Relaxed structures: HfSiSe

One point defect at a time was put into strained HfSiSe: Se vacancy; Se-on-Hf antisite; Se interstitial. The perfect cell has 24 atoms. Its lattice was held, and the atoms relaxed.

HfSiSe (Pmmn), under -1% of biaxial strain in the (100) plane, relaxed in PBEsol (VASP):
{"group": "Pmmn", "origin": 2, "cell": {"a": 3.548, "b": 3.61, "c": 8.11}, "sites": [["Hf", "2b", 0.25, 0.75, 0.2582], ["Se", "2b", 0.25, 0.75, 0.6192], ["Si", "2a", 0.25, 0.25, 0.0002]]}

A neutral Se vacancy in HfSiSe (Pmmn), under -1% of biaxial strain in the (100) plane, 24-atom cell, relaxed in PBEsol (VASP) (doubtful: the result may have an error that comes from the set-up or the analysis):
{"group": "Fmm2", "cell": {"a": 7.219, "b": 14.192, "c": 16.22}, "sites": [["Hf", "4a", 0, 0, 0.3788], ["Hf", "4a", 0, 0, 0.8789], ["Hf", "8c", 0, 0.2495, 0.3802], ["Hf", "16e", 0.248, 0.1252, 0.6201], ["Se", "4a", 0, 0, 0.5593], ["Se", "8c", 0, 0.2476, 0.0593], ["Se", "16e", 0.246, 0.1227, 0.9429], ["Si", "8b", 0.25, 0.25, 0.2502], ["Si", "8c", 0, 0.1241, 0.2483], ["Si", "8c", 0, 0.1254, 0.7492], ["Si", "8d", 0.249, 0, 0.2486]]}

A neutral Se-on-Hf antisite in HfSiSe (Pmmn), under -1% of biaxial strain in the (100) plane, 24-atom cell, relaxed in PBEsol (VASP):
{"group": "Fmm2", "cell": {"a": 7.219, "b": 14.192, "c": 16.22}, "sites": [["Hf", "4a", 0, 0, 0.7404], ["Hf", "8c", 0, 0.2499, 0.2391], ["Hf", "16e", 0.2478, 0.1252, 0.0031], ["Se", "4a", 0, 0, 0.0633], ["Se", "4a", 0, 0, 0.2879], ["Se", "4a", 0, 0, 0.5635], ["Se", "8c", 0, 0.2497, 0.0631], ["Se", "16e", 0.2482, 0.1252, 0.6829], ["Si", "8b", 0.25, 0.25, 0.3704], ["Si", "8c", 0, 0.1293, 0.8708], ["Si", "8c", 0, 0.134, 0.3795], ["Si", "8d", 0.2281, 0, 0.8776]]}

A neutral Se interstitial in HfSiSe (Pmmn), under -1% of biaxial strain in the (100) plane, 24-atom cell, relaxed in PBEsol (VASP):
25
Lattice="0 0 7.2194 7.0959 0 3.6097 0 8.1101 -3.6097" pbc="T T T"
Si 0.074 7.972 -3.466
Hf 0.049 5.853 -1.646
Si 1.637 7.994 -1.553
Si 3.548 8.001 -0.103
Hf 1.823 1.899 0.114
Se 1.771 4.862 0.211
Se 3.548 2.913 1.93
Hf 3.548 6.106 1.903
Si 1.527 7.95 1.855
Si 5.569 7.95 1.855
Hf 1.746 1.986 3.703
Hf 5.35 1.986 3.703
Se 1.817 4.943 3.716
Se 5.279 4.943 3.716
Si 7.022 7.972 3.754
Se 3.548 7.815 4.07
Si 3.548 0.835 5.53
Se 0.026 2.976 5.55
Se 7.069 2.976 5.55
Se 3.548 3.251 5.494
Hf 7.047 5.853 5.573
Hf 3.548 5.876 5.718
Si 5.459 7.994 5.667
Hf 5.273 1.899 7.334
Se 5.325 4.862 7.431
